Relaxed structures: MgO

In MgO, a fraction x of the Mg atoms was replaced by Zn. Every composition used one cell of 8 atoms with 4 of these sites, and the atoms and the lattice relaxed.

MgO (Fm-3m), relaxed in PBE+D3 (SIESTA):
{"group": "Fm-3m", "cell": {"a": 4.24}, "sites": [["Mg", "4a", 0, 0, 0], ["O", "4b", 0, 0, 0.5]]}

Mg3ZnO4 (Pm-3m), relaxed in SCAN (GPAW):
{"group": "Pm-3m", "cell": {"a": 4.22}, "sites": [["Mg", "3c", 0, 0.5, 0.5], ["O", "1b", 0.5, 0.5, 0.5], ["O", "3d", 0, 0, 0.5], ["Zn", "1a", 0, 0, 0]]}

MgZnO2 (P4/mmm), relaxed in SCAN (GPAW):
{"group": "P4/mmm", "cell": {"a": 2.996, "c": 4.23}, "sites": [["Mg", "1d", 0.5, 0.5, 0.5], ["O", "1b", 0, 0, 0.5], ["O", "1c", 0.5, 0.5, 0], ["Zn", "1a", 0, 0, 0]]}

MgZnO2 (P4/mmm), relaxed in PBE+D3 (SIESTA):
{"group": "P4/mmm", "cell": {"a": 3.019, "c": 4.263}, "sites": [["Mg", "1d", 0.5, 0.5, 0.5], ["O", "1b", 0, 0, 0.5], ["O", "1c", 0.5, 0.5, 0], ["Zn", "1a", 0, 0, 0]]}

MgZn3O4 (Pm-3m), relaxed in LDA (GPAW):
{"group": "Pm-3m", "cell": {"a": 4.195}, "sites": [["Mg", "1b", 0.5, 0.5, 0.5], ["O", "1a", 0, 0, 0], ["O", "3c", 0, 0.5, 0.5], ["Zn", "3d", 0, 0, 0.5]]}

MgZn3O4 (Pm-3m), relaxed in SCAN (GPAW):
{"group": "Pm-3m", "cell": {"a": 4.248}, "sites": [["Mg", "1b", 0.5, 0.5, 0.5], ["O", "1a", 0, 0, 0], ["O", "3c", 0, 0.5, 0.5], ["Zn", "3d", 0, 0, 0.5]]}

ZnO (Fm-3m), relaxed in PBE+D3 (SIESTA):
{"group": "Fm-3m", "cell": {"a": 4.29}, "sites": [["O", "4b", 0, 0, 0.5], ["Zn", "4a", 0, 0, 0]]}
